Relaxed structures: Cu3PS4

In Cu3PS4, every Cu atom was replaced by Ag or Au. Each began in the structure of Cu3PS4, and the atoms and the lattice relaxed within its symmetry.

Cu3PS4 (P-43m), relaxed in GAM (VASP):
{"group": "P-43m", "cell": {"a": 5.279}, "sites": [["Cu", "3c", 0, 0.5, 0.5], ["P", "1a", 0, 0, 0], ["S", "4e", 0.2252, 0.2252, 0.2252]]}

Cu3PS4 (P-43m), relaxed in vdW-DF-cx (SIESTA):
{"group": "P-43m", "cell": {"a": 5.186}, "sites": [["Cu", "3c", 0, 0.5, 0.5], ["P", "1a", 0, 0, 0], ["S", "4e", 0.2392, 0.2392, 0.2392]]}

Ag3PS4 (P-43m), relaxed in vdW-DF-cx (SIESTA):
{"group": "P-43m", "cell": {"a": 5.575}, "sites": [["Ag", "3c", 0, 0.5, 0.5], ["P", "1a", 0, 0, 0], ["S", "4e", 0.2181, 0.2181, 0.2181]]}

Au3PS4 (P-43m), unstable to distortion according to a learned potential, relaxed in GAM (VASP):
{"group": "P-43m", "cell": {"a": 5.677}, "sites": [["Au", "3c", 0, 0.5, 0.5], ["P", "1a", 0, 0, 0], ["S", "4e", 0.2083, 0.2083, 0.2083]]}

Au3PS4 (P-43m), unstable to distortion according to a learned potential, relaxed in r2SCAN (VASP):
{"group": "P-43m", "cell": {"a": 5.523}, "sites": [["Au", "3c", 0, 0.5, 0.5], ["P", "1a", 0, 0, 0], ["S", "4e", 0.2178, 0.2178, 0.2178]]}

Au3PS4 (P-43m), unstable to distortion according to a learned potential, relaxed in vdW-DF-cx (SIESTA):
{"group": "P-43m", "cell": {"a": 5.537}, "sites": [["Au", "3c", 0, 0.5, 0.5], ["P", "1a", 0, 0, 0], ["S", "4e", 0.2227, 0.2227, 0.2227]]}
